Computed properties of AgAuAl2S4 (I-4)

AgAuAl2S4 was derived from AgAlS2 (I-42d) by replacing 50% of the Ag by Au in an ordered pattern.

Method
We optimised the atoms and lattice with plane-wave HSE06 in our DFT code, keeping the symmetry. We then ran PBEsol+D3(BJ)+SOC (GPAW) on the result. For comparison we relaxed it with r2SCAN (our DFT code).

Computing times, on virtual CPUs of a shared AMD EPYC server
Method | k-points | One run
HSE06 (our DFT code) | 6×6×6 | 64 s on 4 CPUs
r2SCAN (our DFT code) | 6×6×6 | 52 s on 1 CPU
PBEsol+D3(BJ)+SOC (GPAW) | 6×6×6 | not given
r2SCAN+D3(BJ) (GPAW) | 6×6×6 | not given
DD-r2SCANH (VASP) | 4×4×4 | not given
One run is the wall time to compute the 8-atom cell from scratch, at fixed geometry with those k-points, plus any analysis of its bands, orbitals and charges, which differs between methods. One run of DD-r2SCANH (VASP) leaves out the run for its permittivity.

A machine-learned potential finds that this structure, once disturbed, distorts and gains at least 17 meV per atom. The formation energy's elemental references include the S8 molecule.

Structure
The crystal is tetragonal (I-4). Its primitive cell in extended XYZ format, in Å:
8
Lattice="-2.8386 2.8386 5.2458 2.8386 -2.8386 5.2458 2.8386 2.8386 -5.2458" pbc="T T T"
Al 2.839 0 2.623
Al 0 0 5.246
S 1.407 1.176 3.922
S 4.014 1.431 1.324
S 1.431 1.663 -1.324
S -1.176 1.407 6.57
Au 0 2.839 2.623
Ag 0 0 0

Al has 4 S at 2.26 Å; Ag has 4 S at 2.56 Å; Au has 4 S at 2.54 Å.

Properties
Property | HSE06 | r2SCAN | PBEsol+D3(BJ)+SOC
Band gap (eV) | 2.46 | 1.82 | 1.15
Formation energy (eV/atom) | −0.811 | −0.834 | n/a
Volume per atom (Å³) | 21.13 | 21.01 | n/a
Harmonic-mean electron mass (m_e) | n/a | 0.224 | n/a

In HSE06 the gap is direct. N12 in the program VASP disagrees on the formation energy, giving −0.571 eV/atom.

Stability
At 0 K, HSE06 finds a vibration that is very soft or unstable, though local-orbital PBEsol+D3 in the program SIESTA finds no imaginary vibration at the zone centre.